Relaxed structures: CdHgTe2

Films of CdHgTe2 with (11-20) faces were cut to different thicknesses. Each has the bulk's composition, and bare surfaces. Indices refer to the conventional cell of the ordered crystal (R3m). On the cubic axes of the simpler crystal in which Cd and Hg aren't told apart, (11-20) is of the type {110}. The in-plane lattice was held at the bulk's, and all atoms relaxed.

The (11-20) surface of CdHgTe2 (R3m), 4.7 Å film, relaxed in PBE (VASP):
8
Lattice="8.1181 -0.002 0 -2.7179 7.6714 0 0 0 15.3519" pbc="T T F"
Te 4.252 2.731 6.244
Te -1.179 6.583 6.257
Hg 3.878 0.123 7.3
Cd 6.559 3.984 7.301
Cd 7.918 0.148 8.051
Hg 2.519 3.959 8.051
Te 0.18 2.747 9.095
Te 2.893 6.567 9.108

The (11-20) surface of CdHgTe2 (R3m), 7.1 Å film, relaxed in PBE (VASP):
12
Lattice="8.1181 -0.002 0 -2.7179 7.6714 0 0 0 17.7037" pbc="T T F"
Te 4.075 2.875 6.308
Te -1.394 6.698 6.334
Hg 3.802 0.157 7.005
Cd 6.567 3.978 7.023
Te 0.208 2.755 8.852
Hg 3.047 3.657 8.852
Te 2.855 6.588 8.852
Cd -2.519 7.518 8.852
Hg 3.802 0.157 10.699
Cd 6.567 3.978 10.681
Te 4.075 2.875 11.396
Te -1.394 6.698 11.369

The (11-20) surface of CdHgTe2 (R3m), 9.4 Å film, relaxed in PBE (VASP):
16
Lattice="8.1181 -0.002 0 -2.7179 7.6714 0 0 0 20.0556" pbc="T T F"
Te 4.104 2.826 6.239
Te -1.334 6.682 6.28
Hg 3.809 0.16 7.147
Cd 6.497 4.017 7.144
Hg 2.786 3.817 8.525
Cd -2.602 7.582 8.646
Te 0.11 2.785 8.975
Te 2.814 6.645 9.021
Te 4.173 2.809 11.034
Te -1.249 6.621 11.081
Cd -1.243 3.746 11.41
Hg 1.427 7.653 11.531
Cd 7.856 0.181 12.912
Hg 2.45 3.996 12.908
Te 0.025 2.846 13.776
Te 2.745 6.661 13.817
